Sr6FeCoC8 (P-1)

Sr6FeCoC8 was built from Ca3CoC4 (C2/m) by replacing Ca by Ba, then replacing 50% of the Co by Fe in an ordered pattern, then replacing Ba by Sr.

How was it computed?
We optimised the atoms and lattice with plane-wave PBEsol, keeping the symmetry. For comparison we relaxed it with the hybrid HSE06, the machine-learned potential PET-OMat-S and r2SCAN.

Computing times, on virtual CPUs of a shared AMD EPYC server
Method | k-points | One run
PBEsol | 5×5×4 | 2.9 min on 1 CPU
r2SCAN | 5×5×4 | 89 s on 2 CPUs
HSE06 | 5×5×4 | 3.6 min on 8 CPUs
PET-OMat-S | n/a | under 1 s on 1 CPU
PBEsol+DMFT (w2dynamics) | 6×6×4 | not given
One run is the wall time to compute the 16-atom cell from scratch, at fixed geometry with those k-points, plus any analysis of its bands, orbitals and charges, which differs between methods. DMFT's k-points and times are for primitive cells, which can have fewer atoms, and one run covers its bands and all the iterations of its loop.

The formation energy's elemental references include diamond-cubic C. HSE06 tends to make a metal's bands too wide and its moments too large, so a GGA is often nearer to measurement. The density of states is a broadened average over interpolated bands, and can be 20% or more from the value at the Fermi level itself. The spins were started parallel, and another order may lie lower.

Where are the atoms?
Triclinic, P-1 (No. 2), with a = 6.028 Å, b = 6.030 Å, c = 8.248 Å, α = 72.6°, β = 89.5°, γ = 77.9°
C 2i (0.230, 0.576, 0.309), 2i (0.731, 0.073, 0.314), 2i (0.128, 0.535, 0.185), 2i (0.630, 0.036, 0.188)
Sr 1a (0, 0, 0), 1e (1/2, 1/2, 0), 2i (0.268, 0.440, 0.657), 2i (0.231, 0.060, 0.342)
Fe 1d (1/2, 0, 0)
Co 1c (0, 1/2, 0)

What is known of its stability?
At 0 K, PET-OMat-S finds no imaginary vibration in a supercell of 64 atoms. In PBEsol it is unstable against its elements.

What does the calculation predict?
Property | Method and value
Formation energy (eV/atom) | PBEsol gives 0.029, PET-OMat-S gives −0.018
Spin moment per atom (μB) | PBEsol gives 0.06, HSE06 gives 0.12, r2SCAN gives 0.11
Volume per atom (Å³) | PBEsol gives 17.46, PET-OMat-S gives 18.32
Bulk modulus (GPa) | PET-OMat-S gives 51
Density of states within 0.4 eV of E_F (states/eV per atom) | PBEsol gives 0.39, HSE06 gives 0.20, r2SCAN gives 0.30

It has no band gap in PBEsol, and the states at the Fermi level are mainly Fe d and C p. It has none in HSE06 either. Dynamical mean-field theory (PBEsol+DMFT in w2dynamics; U = 7.3 eV and J = 0.88 eV on Co d; U = 6.6 eV and J = 0.82 eV on Fe d) describes the paramagnet at 600 K. Such results depend on U and J. The paramagnet is a metal whose quasiparticles are damped, so its mass enhancement is rough. It has a mass enhancement of 2.3 and unscreened d moments of up to 1.1 μB.